Computed properties of Ga2Al4N3P3 (Cm)

The starting structure is that of AlN (P6_3mc), with 1/3 of the Al replaced by Ga and 1/2 of the N replaced by P in one ordered arrangement.

Method
Our DFT code relaxed the cell in HSE06, with our DFT code's soft PAW datasets, plane waves to 420 eV, Gaussian smearing of 0.02 eV, and energies, forces and stresses corrected to twice the k-points along each axis by r2SCAN's change. A copy was also relaxed with r2SCAN (our DFT code).

Computing times, on virtual CPUs of a shared AMD EPYC server
Method | k-points | One run
HSE06 (our DFT code) | 5×3×5 | 60 s on 2 CPUs
r2SCAN (our DFT code) | 8×5×8 | 2.1 min on 1 CPU
TPSS (VASP) | 8×5×8 | not given
MN15-L (VASP) | 8×5×8 | not given
PBE0 (VASP) | 4×3×4 | not given
One run is the wall time to compute the 12-atom cell from scratch, at fixed geometry with those k-points, plus any analysis of its bands, orbitals and charges, which differs between methods. Semilocal runs correct the energies, forces and stresses of HSE06 (our DFT code) for a coarse k-mesh, and a single run's time leaves them out.

The formation energy's elemental references include orthorhombic P. The HSE06 k-mesh is coarse, which can put its gap about 0.05 eV off.

Structure
data_Ga2Al4N3P3
_symmetry_space_group_name_H-M 'Cm'
_symmetry_Int_Tables_number 8
_cell_length_a 18.135
_cell_length_b 3.489
_cell_length_c 5.698
_cell_angle_alpha 90
_cell_angle_beta 90.22
_cell_angle_gamma 90
loop_
_atom_site_label
_atom_site_fract_x
_atom_site_fract_y
_atom_site_fract_z
N1 0.4518 0 0.8766
N2 0.1121 0 0.8746
N3 0.2133 0 0.3705
Al1 0.4453 0 0.5466
Al2 0.9057 0 0.9672
Al3 0.1248 0 0.5408
Al4 0.2059 0 0.0373
P1 0.5603 0 0.3798
P2 0.7751 0 0.879
P3 0.8851 0 0.3731
Ga1 0.5591 0 0.9665
Ga2 0.7616 0 0.4679

Properties
Band gap (eV): HSE06 gives 1.03, r2SCAN gives 0.59
Formation energy (eV/atom): HSE06 gives −0.691, r2SCAN gives −0.750
Volume per atom (Å³): HSE06 gives 15.02, r2SCAN gives 15.06

In HSE06 the gap is indirect. PBE0 typically makes a semiconductor's gap 0.5 eV too wide. The hybrid PBE0 in the program VASP disagrees on the band gap, giving 1.74 eV. PBEsol in our DFT code disagrees on the band gap, giving 0.15 eV.

Stability
At 0 K, HSE06 finds no imaginary vibration at the zone centre.